Relaxed structures: Hf3Cr2C2N3

In Hf3Cr2C2N3, every Cr atom was replaced by Ti, V, Mo or W. Each began in the structure of Hf3Cr2C2N3, and the atoms and the lattice relaxed within its symmetry.

Hf3Cr2C2N3 (R3m), spin-polarized, relaxed in PBEsol:
{"group": "R3m", "cell": {"a": 3.145, "c": 36.582}, "sites": [["C", "3a", 0, 0, 0.0992], ["C", "3a", 0, 0, 0.897], ["Cr", "3a", 0, 0, 0.407], ["Cr", "3a", 0, 0, 0.7946], ["Hf", "3a", 0, 0, 0.007], ["Hf", "3a", 0, 0, 0.1938], ["Hf", "3a", 0, 0, 0.5997], ["N", "3a", 0, 0, 0.3041], ["N", "3a", 0, 0, 0.4923], ["N", "3a", 0, 0, 0.7053]]}

Hf3Mo2C2N3 (R3m), held on the lattice of Hf3Cr2C2N3, relaxed in PBEsol:
{"group": "R3m", "cell": {"a": 3.146, "c": 36.579}, "sites": [["C", "3a", 0, 0, 0.1016], ["C", "3a", 0, 0, 0.9005], ["Hf", "3a", 0, 0, 0.3999], ["Hf", "3a", 0, 0, 0.8027], ["Hf", "3a", 0, 0, 0.9966], ["Mo", "3a", 0, 0, 0.2042], ["Mo", "3a", 0, 0, 0.5961], ["N", "3a", 0, 0, 0.2969], ["N", "3a", 0, 0, 0.5046], ["N", "3a", 0, 0, 0.697]]}
